Computed properties of MgCuZn8O10 (C222)

MgCuZn8O10 was derived from MgZn4O5 (I-4m2; itself made from ZnO by substitution) by replacing 50% of the Mg by Cu in an ordered pattern.

Method
VASP relaxed the cell in PBE, with PBE PAW potentials (O, Mg, Cu, Zn), a 520 eV cutoff, Gaussian smearing of 0.1 eV. A copy was also relaxed with the machine-learned potential MACE-MPA-0.

Computing times, on virtual CPUs of a shared server
Method | k-points | One run
PBE (VASP) | 8×7×7 | 16 min on 16 CPUs
MACE-MPA-0 | n/a | under 1 s on 1 CPU
One run is the wall time to compute the 20-atom cell from scratch, at fixed geometry with those k-points, plus any analysis of its bands, orbitals and charges, which differs between methods.

PBE often misses the gap of magnetic compounds like this one. The spins were started parallel, and another order may lie lower.

Structure
The crystal is orthorhombic (C222). Its primitive cell in POSCAR format:
MgCuZn8O10
1.0
-3.2767 0 3.2767
-3.274 0 -3.274
1.637 -11.4975 1.637
O Cu Mg Zn
10 1 1 8
Direct
0.7465 0.1972 0.9013
0.2535 0.7041 0.9013
0.7465 0.8028 0.0987
0.2535 0.2959 0.0987
0.75 0.3995 0.299
0.25 0.8995 0.299
0.75 0 0.5
0.25 0.5 0.5
0.75 0.6005 0.701
0.25 0.1005 0.701
0 0.5 0
0.5 0 0
0.5 0.4009 0.8019
0 0.901 0.8019
0 0.099 0.1981
0.5 0.5991 0.1981
0.5 0.1997 0.3994
0 0.6997 0.3995
0 0.3003 0.6006
0.5 0.8003 0.6006

Properties
Method | Formation energy (eV/atom) | Spin moment per atom (μB) | Volume per atom (Å³) | Bulk modulus (GPa)
PBE | −1.428 | 0.05 | 12.33 | n/a
MACE-MPA-0 | −1.574 | n/a | 12.40 | 123

It has no band gap in PBE.

Stability
At 0 K, MACE-MPA-0 finds no imaginary vibration in a supercell of 80 atoms. Its PBE energy of mixing from MgZn4O5 and CuZn4O5 in the I-4m2 structure is +13 meV/atom.